Relaxed structures: LaScO3

In LaScO3, every Sc atom was replaced by Al, Ti, Y or Lu. Each began in the structure of LaScO3, and the atoms and the lattice relaxed within its symmetry.

LaLuO3 (P3m1), held on the lattice of LaScO3, relaxed in PBE (VASP):
{"group": "P3m1", "cell": {"a": 3.711, "c": 5.944}, "sites": [["La", "1b", "1/3", "2/3", 0.7744], ["Lu", "1a", 0, 0, 0.2655], ["O", "1a", 0, 0, 0.626], ["O", "1b", "1/3", "2/3", 0.3287], ["O", "1c", "2/3", "1/3", 0.0054]]}
